Hexagonal ScHfN from first principles

ScHfN was built from ScZrN (P-6m2) by replacing Zr by Hf.

The geometry is from r2SCAN (our DFT code, 500 eV cutoff) under symmetry constraints. Values from the hybrid HSE06 (our DFT code) follow a separate relaxation.

Computing times, on virtual CPUs of a shared AMD EPYC server
Method | k-points | One run
r2SCAN (our DFT code) | 13×13×4 | 58 s on 1 CPU
r2SCAN+D3(BJ)-ATM (our DFT code) | 13×13×4 | 36 s on 1 CPU
MS1 (VASP) | 13×13×4 | not given
HSE06 (our DFT code) | 11×11×3 | 54 s on 4 CPUs
HISS+SOC (our DFT code) | 11×11×3 | 2.4 min on 16 CPUs
One run is the wall time to compute the 6-atom cell from scratch, at fixed geometry with those k-points, plus any analysis of its bands, orbitals and charges, which differs between methods.

The plasma energy is the unscreened one, from the bands' slopes on the Fermi surface, which was sampled on a fine grid of its own, and not on the k-mesh. It is not the plasmon's energy, which is shifted by transitions between bands. Among metals that have been measured, Drude fits to optical data mostly come within 10% of such values for simple and noble metals. They are up to about 40% lower for transition metals and their compounds, and lower still for strongly correlated ones. The mean over directions is a root mean square. Spin-orbit coupling can matter with Hf: in tests on metals with 5d elements, it lowered the plasma energy by 5% typically and 17% at most. The resistivity is only the part that phonons cause in a perfect, ordered crystal, by the Boltzmann equation with harmonic phonons and no thermal expansion. In tests, half of 74 compounds measured 1.1 to 2 times r2SCAN's value, or 1.2 to 2.1 times PBEsol's, in part from their defects. A quarter measured more, carbides often several times as much, and a few about a third less than was computed. Spin-orbit coupling is left out, and can matter with Hf: in tests with Ta, W, Re, Ir and Pt, leaving it out put the resistivity 4 to 36% low. The mean over directions is the inverse of the mean conductivity, and is near a polycrystal's value. HSE06 tends to make a metal's bands too wide and its moments too large, so a GGA is often nearer to measurement.

The crystal is hexagonal (P-6m2). Its primitive cell in extended XYZ format, in Å:
6
Lattice="3.1636 0 0 -1.5818 2.7398 0 0 0 10.6899" pbc="T T T"
N 1.582 0.913 1.376
N 1.582 0.913 9.314
Sc 0 0 2.575
Sc 0 0 8.115
Hf 0 1.827 0
Hf 0 1.827 5.345

Property | r2SCAN | HSE06
Formation energy (eV/atom) | −1.359 | −1.284
Volume per atom (Å³) | 15.44 | 15.46
Resistivity from phonons at 300 K (mean over directions), in μΩ cm | 35.1 | n/a
Drude plasma energy (mean over directions), in eV | 2.44 | n/a

It has no band gap in r2SCAN, and the states at the Fermi level are mainly Hf d and Sc d. It has none in HSE06 or HISS+SOC either.

At 0 K, r2SCAN finds no imaginary vibration in a supercell of 300 atoms.